Relaxed structures: NiAlNO

Films of NiAlNO with (100) faces were cut to different thicknesses. Each has the bulk's composition, and bare surfaces. Indices refer to the conventional cell of the ordered crystal (P4/nmm). The in-plane lattice was held at the bulk's, and all atoms relaxed.

The (100) surface of NiAlNO (P4/nmm), 3.5 Å film, relaxed in PBEsol:
8
Lattice="3.545 0 0 0 6.6338 0 0 0 14.7725" pbc="T T F"
N 1.772 0.682 6.412
O 0 3.134 6.495
Ni 0 0.233 6.709
Al 1.772 2.503 6.745
Al 0 4.131 8.028
Ni 1.772 6.401 8.064
O 1.772 3.5 8.277
N 0 5.951 8.361

The (100) surface of NiAlNO (P4/nmm), 3.5 Å film, relaxed in r2SCAN:
8
Lattice="3.5825 0 0 0 6.4675 0 0 0 14.7725" pbc="T T F"
N 1.791 0.647 6.388
O 0 3.06 6.503
Ni 0 0.2 6.702
Al 1.791 2.456 6.722
Al 0 4.011 8.051
Ni 1.791 6.267 8.07
O 1.791 3.407 8.269
N 0 5.821 8.384

The (100) surface of NiAlNO (P4/nmm), 5.3 Å film, spin-polarized, relaxed in PBEsol:
12
Lattice="3.545 0 0 0 6.6338 0 0 0 16.545" pbc="T T F"
N 1.772 0.701 6.352
Al 1.772 2.521 6.628
O 0 3.189 6.551
Ni 0 0.284 6.727
O 1.772 3.382 8.273
Al 0 3.991 8.273
N 0 5.853 8.273
Ni 1.772 6.576 8.273
Ni 0 0.284 9.818
Al 1.772 2.521 9.917
O 0 3.189 9.994
N 1.772 0.701 10.193

The (100) surface of NiAlNO (P4/nmm), 5.3 Å film, spin-polarized, relaxed in r2SCAN:
12
Lattice="3.5825 0 0 0 6.4675 0 0 0 16.545" pbc="T T F"
N 1.791 0.659 6.329
Al 1.791 2.47 6.618
O 0 3.109 6.561
Ni 0 0.262 6.682
O 1.791 3.298 8.273
Al 0 3.884 8.273
N 0 5.737 8.273
Ni 1.791 6.438 8.273
Ni 0 0.262 9.863
Al 1.791 2.47 9.927
O 0 3.109 9.984
N 1.791 0.659 10.216

The (100) surface of NiAlNO (P4/nmm), 7.1 Å film, relaxed in PBEsol:
16
Lattice="3.545 0 0 0 6.6338 0 0 0 18.3175" pbc="T T F"
N 1.772 0.664 6.352
O 0 3.166 6.561
Ni 0 0.248 6.695
Al 1.772 2.477 6.676
Al 0 4.024 8.212
Ni 1.772 6.53 8.174
O 1.772 3.343 8.32
N 0 5.88 8.319
N 1.772 0.754 9.999
O 0 3.291 9.998
Ni 0 0.104 10.143
Al 1.772 2.61 10.105
Al 0 4.157 11.642
Ni 1.772 6.386 11.623
O 1.772 3.468 11.757
N 0 5.97 11.966

The (100) surface of NiAlNO (P4/nmm), 7.1 Å film, relaxed in r2SCAN:
16
Lattice="3.5825 0 0 0 6.4675 0 0 0 18.3175" pbc="T T F"
N 1.791 0.669 6.296
Ni 0 0.245 6.64
O 0 3.127 6.585
Al 1.791 2.466 6.664
Al 0 3.952 8.232
Ni 1.791 6.449 8.161
O 1.791 3.309 8.329
N 0 5.816 8.304
N 1.791 0.651 10.014
O 0 3.158 9.989
Al 1.791 2.516 10.086
Ni 0 0.019 10.157
O 1.791 3.341 11.732
Al 0 4.002 11.654
Ni 1.791 6.222 11.677
N 0 5.798 12.022
